Sn5C2Ge3 (I-4m2)

Sn5C2Ge3 was derived from Si5C2Ge3 (I-4m2; itself made from SiGe by substitution) by replacing Si by Sn.

We optimised the atoms and lattice with plane-wave PBEsol in VASP, keeping the symmetry. For comparison we relaxed it with the machine-learned potential PET-OMAD-S.

Computing times, on virtual CPUs of a shared server
Method | k-points | One run
PBEsol (VASP) | 7×7×7 | 2.3 min on 4 CPUs
r2SCAN (VASP) | 7×7×7 | 7.6 min on 4 CPUs
PET-OMAD-S | n/a | under 1 s on 1 CPU
One run is the wall time to compute the 10-atom cell from scratch, at fixed geometry with those k-points, plus any analysis of its bands, orbitals and charges, which differs between methods.

The density of states is a broadened average over interpolated bands, and can be 20% or more from the value at the Fermi level itself. The formation energy's elemental references include diamond-cubic C.

The crystal is tetragonal (I-4m2). Its primitive cell in JSON:
{"lattice_angstrom": [[0.0, -4.018, 0.0], [-4.018, 0.0, 0.0], [2.009, -2.009, -14.1475]], "species": ["C", "C", "Sn", "Sn", "Sn", "Sn", "Sn", "Ge", "Ge", "Ge"], "fractional": [[0.0377, 0.4623, 0.9246], [0.4623, 0.0377, 0.0754], [0.8076, 0.1924, 0.3848], [0.1924, 0.8076, 0.6152], [0.5778, 0.4222, 0.8444], [0.0, 0.0, 0.0], [0.4222, 0.5778, 0.1556], [0.25, 0.25, 0.5], [0.6355, 0.8645, 0.7289], [0.8645, 0.6355, 0.2711]]}

At 0 K, PET-OMAD-S finds no imaginary vibration in a supercell of 40 atoms. In PBEsol it is unstable against its elements.

Property | Method and value
Formation energy (eV/atom) | PBEsol gives 0.506, PET-OMAD-S gives 0.480
Volume per atom (Å³) | PBEsol gives 22.84, PET-OMAD-S gives 22.76
Bulk modulus (GPa) | PET-OMAD-S gives 71
Density of states at E_F (states/eV per atom) | PBEsol gives 0.12

It has no band gap in PBEsol. Local-orbital PBE in the program SIESTA disagrees on the volume per atom, giving 24.46 Å³.